Relaxed structures: Ti3Se2Te4

A uniaxial stress strained Ti3Se2Te4 along [11-20]. Positive strain is tensile. The atoms and the rest of the lattice relaxed, so that the only stress is the imposed one.

Ti3Se2Te4 (P3m1), +1.5% uniaxial strain along [11-20], relaxed in PBE+D3(BJ) (VASP):
{"group": "Cm", "cell": {"a": 6.253, "b": 3.677, "c": 18.671, "beta": 90.4}, "sites": [["Se", "2a", 0.333, 0, 0.0883], ["Se", "2a", 0.3335, 0, 0.4155], ["Te", "2a", 0, 0, 0.5683], ["Te", "2a", 0.3339, 0, 0.7566], ["Te", "2a", 0.4993, 0.5, 0.9152], ["Te", "2a", 0.4997, 0.5, 0.2422], ["Ti", "2a", 0.1666, 0.5, 0.0119], ["Ti", "2a", 0.1669, 0.5, 0.3392], ["Ti", "2a", 0.167, 0.5, 0.6628]]}

Ti3Se2Te4 (P3m1), +3% uniaxial strain along [11-20], relaxed in PBE+D3(BJ) (VASP):
{"group": "Cm", "cell": {"a": 6.231, "b": 3.731, "c": 18.61, "beta": 90.78}, "sites": [["Se", "2a", 0.3327, 0, 0.0879], ["Se", "2a", 0.3335, 0, 0.4152], ["Te", "2a", 0.0001, 0, 0.5686], ["Te", "2a", 0.3344, 0, 0.7567], ["Te", "2a", 0.4988, 0.5, 0.9152], ["Te", "2a", 0.4994, 0.5, 0.2423], ["Ti", "2a", 0.1666, 0.5, 0.0118], ["Ti", "2a", 0.1672, 0.5, 0.3393], ["Ti", "2a", 0.1674, 0.5, 0.6629]]}

Ti3Se2Te4 (P3m1), +4.5% uniaxial strain along [11-20], relaxed in PBE+D3(BJ) (VASP):
{"group": "Cm", "cell": {"a": 6.209, "b": 3.785, "c": 18.544, "beta": 91.16}, "sites": [["Se", "2a", 0.3323, 0, 0.0875], ["Se", "2a", 0.3333, 0, 0.415], ["Te", "2a", 0.0004, 0, 0.5689], ["Te", "2a", 0.3349, 0, 0.7567], ["Te", "2a", 0.4982, 0.5, 0.9152], ["Te", "2a", 0.4988, 0.5, 0.2424], ["Ti", "2a", 0.167, 0.5, 0.0118], ["Ti", "2a", 0.1676, 0.5, 0.3394], ["Ti", "2a", 0.1677, 0.5, 0.663]]}

Ti3Se2Te4 (P3m1), +4.5% uniaxial strain along [11-20], other dimensions held, relaxed in PBE+D3(BJ) (VASP):
{"group": "Cm", "cell": {"a": 6.274, "b": 3.785, "c": 18.749, "beta": 90.0}, "sites": [["Se", "2a", 0.3273, 0, 0.0862], ["Se", "2a", 0.33, 0, 0.414], ["Te", "2a", 0.0003, 0, 0.9161], ["Te", "2a", 0.0027, 0, 0.2437], ["Te", "2a", 0.0058, 0, 0.57], ["Te", "2a", 0.3325, 0, 0.7555], ["Ti", "2a", 0.165, 0.5, 0.0118], ["Ti", "2a", 0.1675, 0.5, 0.3396], ["Ti", "2a", 0.1689, 0.5, 0.663]]}
